Computed properties of Ni2AgRu4 (Imm2)

This crystal was derived from Ni2AgCu4 (Imm2; itself made from Cu by substitution) by replacing Cu by Ru.

We optimised the atoms and lattice with plane-wave r2SCAN in VASP, keeping the symmetry. For comparison we relaxed it with PBEsol (VASP) and the machine-learned potential PET-OMat-S.

Computing times, on virtual CPUs of a shared Intel Xeon server
Method | k-points | One run
r2SCAN (VASP) | 13×13×13 | 5.7 min on 16 CPUs
PBEsol (VASP) | 13×13×13 | 2 min on 12 CPUs
PET-OMat-S | n/a | under 1 s on 1 CPU
One run is the wall time to compute the 7-atom cell from scratch, at fixed geometry with those k-points, plus any analysis of its bands, orbitals and charges, which differs between methods.

The properties listed below are for a state with no moment on Ni. The density of states is a broadened average over interpolated bands, and can be 20% or more from the value at the Fermi level itself.

The crystal is orthorhombic (Imm2). Its primitive cell in JSON:
{"lattice_angstrom": [[-2.6934, 0.0, 0.0], [0.0, 3.6579, 0.0], [1.3467, -1.829, -9.4587]], "species": ["Ni", "Ni", "Ru", "Ru", "Ru", "Ru", "Ag"], "fractional": [[0.1454, 0.1454, 0.2908], [0.85, 0.85, 0.7], [0.0123, 0.0123, 0.0246], [0.5757, 0.5757, 0.1513], [0.7139, 0.7139, 0.4277], [0.2787, 0.2787, 0.5575], [0.4241, 0.4241, 0.8481]]}

Formation energy (eV/atom): r2SCAN gives 0.225, PBEsol gives 0.202, PET-OMat-S gives 0.204
Volume per atom (Å³): r2SCAN gives 13.31, PBEsol gives 13.04, PET-OMat-S gives 13.58
Bulk modulus (GPa): PET-OMat-S gives 202
Density of states at E_F (states/eV per atom): r2SCAN gives 0.97, PBEsol gives 0.99

It has no band gap in r2SCAN, and the states at the Fermi level are mainly Ru d and Ni d.

At 0 K, PET-OMat-S finds no imaginary vibration in a supercell of 56 atoms. In r2SCAN it is unstable against its elements.